Relaxed structures: ZnS

The crystal structure of ZnS was changed from P3m1 to zinc blende, R3m or wurtzite. The composition was held, and the atoms and the lattice relaxed within each structure's symmetry.

ZnS (P3m1), relaxed in rVV10 (VASP):
{"group": "P3m1", "cell": {"a": 3.86, "c": 75.662}, "sites": [["S", "1a", 0, 0, 0.1147], ["S", "1a", 0, 0, 0.2396], ["S", "1a", 0, 0, 0.3646], ["S", "1a", 0, 0, 0.4895], ["S", "1a", 0, 0, 0.6145], ["S", "1a", 0, 0, 0.698], ["S", "1a", 0, 0, 0.8229], ["S", "1a", 0, 0, 0.9479], ["S", "1b", "1/3", "2/3", 0.0313], ["S", "1b", "1/3", "2/3", 0.1563], ["S", "1b", "1/3", "2/3", 0.2813], ["S", "1b", "1/3", "2/3", 0.4062], ["S", "1b", "1/3", "2/3", 0.5312], ["S", "1b", "1/3", "2/3", 0.6563], ["S", "1b", "1/3", "2/3", 0.7813], ["S", "1b", "1/3", "2/3", 0.9062], ["S", "1c", "2/3", "1/3", 0.073], ["S", "1c", "2/3", "1/3", 0.198], ["S", "1c", "2/3", "1/3", 0.3229], ["S", "1c", "2/3", "1/3", 0.4479], ["S", "1c", "2/3", "1/3", 0.5728], ["S", "1c", "2/3", "1/3", 0.7396], ["S", "1c", "2/3", "1/3", 0.8646], ["S", "1c", "2/3", "1/3", 0.9895], ["Zn", "1a", 0, 0, 0.0834], ["Zn", "1a", 0, 0, 0.2084], ["Zn", "1a", 0, 0, 0.3333], ["Zn", "1a", 0, 0, 0.4583], ["Zn", "1a", 0, 0, 0.5832], ["Zn", "1a", 0, 0, 0.6667], ["Zn", "1a", 0, 0, 0.7917], ["Zn", "1a", 0, 0, 0.9166], ["Zn", "1b", "1/3", "2/3", 0], ["Zn", "1b", "1/3", "2/3", 0.1251], ["Zn", "1b", "1/3", "2/3", 0.25], ["Zn", "1b", "1/3", "2/3", 0.375], ["Zn", "1b", "1/3", "2/3", 0.4999], ["Zn", "1b", "1/3", "2/3", 0.625], ["Zn", "1b", "1/3", "2/3", 0.75], ["Zn", "1b", "1/3", "2/3", 0.875], ["Zn", "1c", "2/3", "1/3", 0.0418], ["Zn", "1c", "2/3", "1/3", 0.1667], ["Zn", "1c", "2/3", "1/3", 0.2917], ["Zn", "1c", "2/3", "1/3", 0.4166], ["Zn", "1c", "2/3", "1/3", 0.5416], ["Zn", "1c", "2/3", "1/3", 0.7084], ["Zn", "1c", "2/3", "1/3", 0.8333], ["Zn", "1c", "2/3", "1/3", 0.9583]]}

ZnS (F-43m), relaxed in HISS (our DFT code):
{"group": "F-43m", "cell": {"a": 5.39}, "sites": [["S", "4c", 0.25, 0.25, 0.25], ["Zn", "4a", 0, 0, 0]]}

ZnS (R3m), relaxed in rVV10 (VASP):
{"group": "R3m", "cell": {"a": 3.857, "c": 47.363}, "sites": [["S", "3a", 0, 0, 0.0834], ["S", "3a", 0, 0, 0.2168], ["S", "3a", 0, 0, 0.4833], ["S", "3a", 0, 0, 0.6833], ["S", "3a", 0, 0, 0.95], ["Zn", "3a", 0, 0, 0.1333], ["Zn", "3a", 0, 0, 0.2667], ["Zn", "3a", 0, 0, 0.5334], ["Zn", "3a", 0, 0, 0.7333], ["Zn", "3a", 0, 0, 0.9999]]}

ZnS (P63mc), relaxed in rVV10 (VASP):
{"group": "P6_3mc", "cell": {"a": 3.853, "c": 6.334}, "sites": [["S", "2b", "1/3", "2/3", 0.3744], ["Zn", "2b", "1/3", "2/3", 0.0006]]}
